Computed properties of Ga4SnSb2Te (Fmm2)

This crystal was built from Ga4SnSb2Te (I-42m) by rearranging the Sn and Te atoms into a pattern of space group Fmm2.

How was it computed?
We optimised the atoms and lattice with plane-wave r2SCAN in our DFT code, keeping the symmetry. We then ran the hybrid HSE06 (our DFT code) on the result. For comparison we relaxed it with PBEsol (our DFT code).

Computing times, on virtual CPUs of a shared AMD EPYC server
Method | k-points | One run
r2SCAN (our DFT code) | 4×4×4 | 3.1 min on 4 CPUs
r2SCAN (VASP) | 4×4×4 | not given
PBEsol (our DFT code) | 4×4×4 | 3.7 min on 2 CPUs
r2SCAN+SOC (our DFT code) | 4×4×4 | 2.4 min on 12 CPUs
mBEEF (VASP) | 4×4×4 | not given
B1WC (VASP) | 2×2×2 | not given
HSE06 (our DFT code) | 4×4×4 | 3.1 min on 16 CPUs
One run is the wall time to compute the 24-atom cell from scratch, at fixed geometry with those k-points, plus any analysis of its bands, orbitals and charges, which differs between methods. Semilocal runs correct the energies, forces and stresses of B1WC (VASP) for a coarse k-mesh, and a single run's time leaves them out.

Spin-orbit coupling is left out of the properties listed below, though the crystal holds Sb and Te.

Where are the atoms?
{"space_group": "Fmm2 (No. 42)", "abc_angstrom": [8.718, 26.144, 12.397], "angles": [90, 90, 90], "sites": [["Ga", "16e", 0.2647, 0.1666, 0.4519], ["Ga", "8d", 0.2697, 0, 0.4513], ["Ga", "8c", 0, 0.2503, 0.1985], ["Ga", "8c", 0, 0.0824, 0.1877], ["Ga", "8c", 0, 0.4149, 0.2084], ["Sn", "8c", 0, 0.331, 0.3218], ["Te", "4a", 0, 0, 0.3272], ["Sb", "8b", 0.25, 0.25, 0.0752], ["Sb", "16e", 0.2605, 0.0833, 0.0751], ["Te", "8c", 0, 0.1635, 0.3264], ["Sn", "4a", 0, 0, 0.817]]}

What does the calculation predict?
Method | Band gap (eV) | Formation energy (eV/atom) | Volume per atom (Å³) | Harmonic-mean electron mass (m_e)
r2SCAN | 0.04 | −0.194 | 29.43 | n/a
HSE06 | 0.34 | n/a | n/a | 0.028
PBEsol | 0.00 | −0.103 | 29.08 | n/a

The r2SCAN gap is so narrow that the bands may be crossed or inverted.

What is known of its stability?
At 0 K, the machine-learned potential PET-MAD-S 1.6 finds no imaginary vibration at the zone centre. In r2SCAN another ordering, of space group Fmm2, lies 15 meV/atom lower.